Crystal record: BaHfAl2 (Amm2)

This crystal was built from BaHfGa2 (Amm2; itself made from GdGa by substitution) by replacing Ga by Al.

How was it computed?
PBEsol: plane-wave DFT (GPAW), gave the structure
PET-OMAD-S: machine-learned potential, relaxed for itself

Computing times, on virtual CPUs of a shared server
Method | k-points | One run
PBEsol (GPAW) | 10×10×10 | 2.7 min on 4 CPUs
TPSS (VASP) | 10×10×10 | not given
PET-OMAD-S | n/a | under 1 s on 1 CPU
One run is the wall time to compute the 4-atom cell from scratch, at fixed geometry with those k-points, plus any analysis of its bands, orbitals and charges, which differs between methods.

The cell's proportions changed by 39% as it relaxed. A machine-learned potential finds that this structure, once disturbed, distorts and gains at least 36 meV per atom. The density of states is a broadened average over interpolated bands, and can be 20% or more from the value at the Fermi level itself. The Fermi velocity is from interpolated bands, which at times puts it 10 to 20% too low.

What does the calculation predict?
Property | PBEsol | PET-OMAD-S
Formation energy (eV/atom) | 0.031 | 0.030
Volume per atom (Å³) | 25.34 | 24.89
Bulk modulus (GPa) | n/a | 46
Density of states at E_F (states/eV per atom) | 0.72 | n/a
Mean Fermi velocity (10⁵ m/s) | 4.0 | n/a

It has no band gap in PBEsol. Local-orbital PBEsol in the program CP2K has no result, as it failed a test of convergence.

What is known of its stability?
At 0 K, PET-OMAD-S finds it unstable, with imaginary vibration in a supercell of 32 atoms (down to 46i cm⁻¹). In PBEsol it is unstable against its elements.

Where are the atoms?
{"space_group": "Amm2 (No. 38)", "abc_angstrom": [4.501, 3.329, 13.529], "angles": [90, 90, 90], "sites": [["Al", "2a", 0, 0, 0.9231], ["Al", "2b", 0.5, 0, 0.0378], ["Ba", "2a", 0, 0, 0.6691], ["Hf", "2b", 0.5, 0, 0.3701]]}